Relaxed structures: ScPd5Si

In ScPd5Si, one Si atom in 4 was replaced by Ni, In or Pb. All runs used one cell of 28 atoms, in which the atoms and the lattice relaxed.

ScPd5Si (P4/mmm), relaxed in PBEsol:
{"group": "P4/mmm", "cell": {"a": 3.925, "c": 6.889}, "sites": [["Pd", "1c", 0.5, 0.5, 0], ["Pd", "4i", 0, 0.5, 0.2936], ["Sc", "1a", 0, 0, 0], ["Si", "1d", 0.5, 0.5, 0.5]]}

ScPd5Si (P4/mmm), relaxed in r2SCAN+rVV10:
{"group": "P4/mmm", "cell": {"a": 3.933, "c": 6.915}, "sites": [["Pd", "1c", 0.5, 0.5, 0], ["Pd", "4i", 0, 0.5, 0.2941], ["Sc", "1a", 0, 0, 0], ["Si", "1d", 0.5, 0.5, 0.5]]}

ScPd5Si (P4/mmm), relaxed in HSE06:
{"group": "P4/mmm", "cell": {"a": 3.943, "c": 6.947}, "sites": [["Pd", "1c", 0.5, 0.5, 0], ["Pd", "4i", 0, 0.5, 0.2954], ["Sc", "1a", 0, 0, 0], ["Si", "1d", 0.5, 0.5, 0.5]]}

Ni substituting for Si in ScPd5Si (P4/mmm), 1 in 4, spin-polarized, relaxed in r2SCAN:
{"group": "I4/mmm", "cell": {"a": 7.95, "c": 13.755}, "sites": [["Ni", "2b", 0, 0, 0.5], ["Pd", "4d", 0, 0.5, 0.25], ["Pd", "4e", 0, 0, 0.2525], ["Pd", "16n", 0, 0.2489, 0.1031], ["Pd", "16n", 0, 0.2539, 0.3955], ["Sc", "8f", 0.25, 0.25, 0.25], ["Si", "2a", 0, 0, 0], ["Si", "4c", 0, 0.5, 0]]}

Ni substituting for Si in ScPd5Si (P4/mmm), 1 in 4, spin-polarized, relaxed in PBEsol:
{"group": "I4/mmm", "cell": {"a": 7.899, "c": 13.646}, "sites": [["Ni", "2b", 0, 0, 0.5], ["Pd", "4d", 0, 0.5, 0.25], ["Pd", "4e", 0, 0, 0.2525], ["Pd", "16n", 0, 0.249, 0.1035], ["Pd", "16n", 0, 0.2538, 0.3956], ["Sc", "8f", 0.25, 0.25, 0.25], ["Si", "2a", 0, 0, 0], ["Si", "4c", 0, 0.5, 0]]}

Ni substituting for Si in ScPd5Si (P4/mmm), 1 in 4, spin-polarized, relaxed in r2SCAN+rVV10:
{"group": "I4/mmm", "cell": {"a": 7.917, "c": 13.705}, "sites": [["Ni", "2b", 0, 0, 0.5], ["Pd", "4d", 0, 0.5, 0.25], ["Pd", "4e", 0, 0, 0.2523], ["Pd", "16n", 0, 0.249, 0.1032], ["Pd", "16n", 0, 0.2537, 0.3955], ["Sc", "8f", 0.25, 0.25, 0.25], ["Si", "2a", 0, 0, 0], ["Si", "4c", 0, 0.5, 0]]}

In substituting for Si in ScPd5Si (P4/mmm), 1 in 4, relaxed in r2SCAN:
{"group": "I4/mmm", "cell": {"a": 7.99, "c": 13.953}, "sites": [["In", "2b", 0, 0, 0.5], ["Pd", "4d", 0, 0.5, 0.25], ["Pd", "4e", 0, 0, 0.2514], ["Pd", "16n", 0, 0.2476, 0.1027], ["Pd", "16n", 0, 0.2616, 0.3905], ["Sc", "8f", 0.25, 0.25, 0.25], ["Si", "2a", 0, 0, 0], ["Si", "4c", 0, 0.5, 0]]}

In substituting for Si in ScPd5Si (P4/mmm), 1 in 4, relaxed in PBEsol:
{"group": "I4/mmm", "cell": {"a": 7.937, "c": 13.859}, "sites": [["In", "2b", 0, 0, 0.5], ["Pd", "4d", 0, 0.5, 0.25], ["Pd", "4e", 0, 0, 0.2512], ["Pd", "16n", 0, 0.2477, 0.103], ["Pd", "16n", 0, 0.2612, 0.3902], ["Sc", "8f", 0.25, 0.25, 0.25], ["Si", "2a", 0, 0, 0], ["Si", "4c", 0, 0.5, 0]]}

In substituting for Si in ScPd5Si (P4/mmm), 1 in 4, relaxed in r2SCAN+rVV10:
{"group": "I4/mmm", "cell": {"a": 7.957, "c": 13.903}, "sites": [["In", "2b", 0, 0, 0.5], ["Pd", "4d", 0, 0.5, 0.25], ["Pd", "4e", 0, 0, 0.2513], ["Pd", "16n", 0, 0.2476, 0.1028], ["Pd", "16n", 0, 0.2613, 0.3905], ["Sc", "8f", 0.25, 0.25, 0.25], ["Si", "2a", 0, 0, 0], ["Si", "4c", 0, 0.5, 0]]}

Pb substituting for Si in ScPd5Si (P4/mmm), 1 in 4, relaxed in r2SCAN:
{"group": "I4/mmm", "cell": {"a": 7.985, "c": 14.084}, "sites": [["Pb", "2b", 0, 0, 0.5], ["Pd", "4d", 0, 0.5, 0.25], ["Pd", "4e", 0, 0, 0.2498], ["Pd", "16n", 0, 0.2475, 0.1024], ["Pd", "16n", 0, 0.2632, 0.3891], ["Sc", "8f", 0.25, 0.25, 0.25], ["Si", "2a", 0, 0, 0], ["Si", "4c", 0, 0.5, 0]]}

Pb substituting for Si in ScPd5Si (P4/mmm), 1 in 4, relaxed in PBEsol:
{"group": "I4/mmm", "cell": {"a": 7.934, "c": 13.982}, "sites": [["Pb", "2b", 0, 0, 0.5], ["Pd", "4d", 0, 0.5, 0.25], ["Pd", "4e", 0, 0, 0.2497], ["Pd", "16n", 0, 0.2477, 0.1028], ["Pd", "16n", 0, 0.2627, 0.3888], ["Sc", "8f", 0.25, 0.25, 0.25], ["Si", "2a", 0, 0, 0], ["Si", "4c", 0, 0.5, 0]]}

Pb substituting for Si in ScPd5Si (P4/mmm), 1 in 4, relaxed in r2SCAN+rVV10:
{"group": "I4/mmm", "cell": {"a": 7.954, "c": 14.027}, "sites": [["Pb", "2b", 0, 0, 0.5], ["Pd", "4d", 0, 0.5, 0.25], ["Pd", "4e", 0, 0, 0.2498], ["Pd", "16n", 0, 0.2476, 0.1026], ["Pd", "16n", 0, 0.2629, 0.3891], ["Sc", "8f", 0.25, 0.25, 0.25], ["Si", "2a", 0, 0, 0], ["Si", "4c", 0, 0.5, 0]]}

Pb substituting for Si in ScPd5Si (P4/mmm), 1 in 4, relaxed in HSE06:
{"group": "I4/mmm", "cell": {"a": 7.982, "c": 14.074}, "sites": [["Pb", "2b", 0, 0, 0.5], ["Pd", "4d", 0, 0.5, 0.25], ["Pd", "4e", 0, 0, 0.2501], ["Pd", "16n", 0, 0.2474, 0.1019], ["Pd", "16n", 0, 0.2633, 0.3901], ["Sc", "8f", 0.25, 0.25, 0.25], ["Si", "2a", 0, 0, 0], ["Si", "4c", 0, 0.5, 0]]}
